Relaxed structures: YRhH6

In YRhH6, one Y atom in 4 was replaced by Ti, Ba or Er. All runs used one cell of 32 atoms, in which the atoms and the lattice relaxed.

Ba substituting for Y in YRhH6 (R-3m), 1 in 4, relaxed in PBEsol (our DFT code):
{"group": "R-3m", "cell": {"a": 9.007, "c": 11.52}, "sites": [["Ba", "3a", 0, 0, 0], ["H", "18h", 0.0735, 0.147, 0.7644], ["H", "18h", 0.0868, 0.1735, 0.5822], ["H", "36i", 0.0006, 0.2703, 0.92], ["Rh", "3b", 0, 0, 0.5], ["Rh", "9d", 0, 0.5, 0.5], ["Y", "9e", 0, 0.5, 0]]}

Ba substituting for Y in YRhH6 (R-3m), 1 in 4, relaxed in r2SCAN (VASP):
{"group": "R-3m", "cell": {"a": 9.089, "c": 11.814}, "sites": [["Ba", "3a", 0, 0, 0], ["H", "18h", 0.075, 0.15, 0.7661], ["H", "18h", 0.0846, 0.1692, 0.5815], ["H", "36i", 0.005, 0.2745, 0.9191], ["Rh", "3b", 0, 0, 0.5], ["Rh", "9d", 0, 0.5, 0.5], ["Y", "9e", 0, 0.5, 0]]}

Er substituting for Y in YRhH6 (R-3m), 1 in 4, spin-polarized, relaxed in PBEsol (our DFT code):
{"group": "R-3m", "cell": {"a": 8.763, "c": 11.366}, "sites": [["Er", "3a", 0, 0, 0], ["H", "18h", 0.0765, 0.1529, 0.7539], ["H", "18h", 0.0901, 0.1803, 0.5795], ["H", "36i", 0.0123, 0.2559, 0.0858], ["Rh", "3b", 0, 0, 0.5], ["Rh", "9d", 0, 0.5, 0.5], ["Y", "9e", 0, 0.5, 0]]}
